Monoclinic Cd2HgZnSe4 from first principles

This crystal was modelled from Cd2HgZnTe4 (Cm; itself made from CdTe by substitution) by replacing Te by Se.

Structure relaxed by PBEsol in a DFT program. Also run on that structure: the hybrid PBEsol0. Relaxed separately: the machine-learned potential PET-OMat-S.

Computing times, on virtual CPUs of a shared Intel Xeon (Granite Rapids) server
Method | k-points | One run
PBEsol | 7×4×7 | 2.7 min on 8 CPUs
r2SCAN | 7×4×7 | 5.4 min on 4 CPUs
PBEsol0 | 4×2×4 | 5.8 min on 12 CPUs
PET-OMat-S | n/a | under 1 s on 1 CPU
One run is the wall time to compute the 16-atom cell from scratch, at fixed geometry with those k-points, plus any analysis of its bands, orbitals and charges, which differs between methods.

A machine-learned potential finds that this structure, once disturbed, distorts and gains at least 75 meV per atom. Spin-orbit coupling is left out of the properties listed below, though the crystal holds Hg.

The crystal is monoclinic (Cm). Its primitive cell in extended XYZ format, in Å:
16
Lattice="0 3.9922 0 -0.3487 0 7.4186 13.4775 -1.9961 0.5732" pbc="T T T"
Zn 2.819 0 1.912
Zn 6.062 0 4.34
Cd -0.032 1.996 3.716
Cd 6.368 1.996 0.739
Cd 9.93 0 2.333
Cd 9.541 1.996 5.872
Se 1.823 0 4.175
Se 1.855 1.996 0.786
Se 5.259 0 2.038
Se 8.964 1.996 0.879
Se 11.757 0 6.346
Se 5.331 1.996 5.577
Se 8.496 0 4.52
Se 11.933 1.996 3.028
Hg 12.687 1.996 0.591
Hg 2.761 1.996 5.954

Zn has 4 Se at 2.44 to 2.49 Å.

Band gap (eV): PBEsol gives 0.00, PBEsol0 gives 1.24
Formation energy (eV/atom): PBEsol gives −0.423, PET-OMat-S gives −0.449
Volume per atom (Å³): PBEsol gives 25.00, PET-OMat-S gives 26.93

It has no band gap in PBEsol.

At 0 K, PET-OMat-S finds it unstable, with imaginary vibration at the zone centre (down to 66i cm⁻¹).